Computed properties of Ta3W2Ru (P3m1)

Ta3W2Ru was built from Ta3W2Mo (P3m1; itself made from W by substitution) by replacing Mo by Ru.

r2SCAN: meta-GGA DFT (our DFT code), gave the structure
PBEsol: plane-wave DFT (our DFT code), relaxed for itself

Computing times, on virtual CPUs of a shared AMD EPYC server
Method | k-points | One run
r2SCAN (our DFT code) | 9×9×6 | 59 s on 1 CPU
PBEsol (our DFT code) | 9×9×6 | 38 s on 1 CPU
MS2 (GPAW) | 9×9×6 | not given
MS0 (VASP) | 9×9×6 | not given
HSE06 (our DFT code) | 7×7×5 | 69 s on 4 CPUs
One run is the wall time to compute the 6-atom cell from scratch, at fixed geometry with those k-points, plus any analysis of its bands, orbitals and charges, which differs between methods.

The plasma energy is the unscreened one, from the bands' slopes on the Fermi surface, which was sampled on a fine grid of its own, and not on the k-mesh. It is not the plasmon's energy, which is shifted by transitions between bands. Among metals that have been measured, Drude fits to optical data mostly come within 10% of such values for simple and noble metals. They are up to about 40% lower for transition metals and their compounds, and lower still for strongly correlated ones. The mean over directions is a root mean square. Spin-orbit coupling can matter with Ta and W: in tests on metals with 5d elements, it lowered the plasma energy by 5% typically and 17% at most. The resistivity is only the part that phonons cause in a perfect, ordered crystal, by the Boltzmann equation with harmonic phonons and no thermal expansion. In tests, half of 74 compounds measured 1.1 to 2 times r2SCAN's value, or 1.2 to 2.1 times PBEsol's, in part from their defects. A quarter measured more, carbides often several times as much, and a few about a third less than was computed. Spin-orbit coupling is left out, and can matter with Ta or W: in tests with Ta, W, Re, Ir and Pt, leaving it out put the resistivity 4 to 36% low. The mean over directions is the inverse of the mean conductivity, and is near a polycrystal's value.

The crystal is trigonal (P3m1). Its primitive cell in extended XYZ format, in Å:
6
Lattice="4.5498 0 0 -2.2749 3.9402 0 0 0 5.4926" pbc="T T T"
Ru 0 0 5.491
Ta 0 2.627 0.892
Ta 2.275 1.313 1.846
Ta 0 0 2.76
W 0 2.627 3.662
W 2.275 1.313 4.573

Method | Formation energy (eV/atom) | Volume per atom (Å³) | Resistivity from phonons at 300 K (mean over directions), in μΩ cm | Drude plasma energy (mean over directions), in eV
r2SCAN | −0.126 | 16.41 | 9.31 | 5.29
PBEsol | −0.110 | 16.15 | 9.13 | 5.41

It has no band gap in r2SCAN, and the states at the Fermi level are mainly Ta d and W d. It has none in HSE06 either.

At 0 K, r2SCAN finds no imaginary vibration in a supercell of 108 atoms.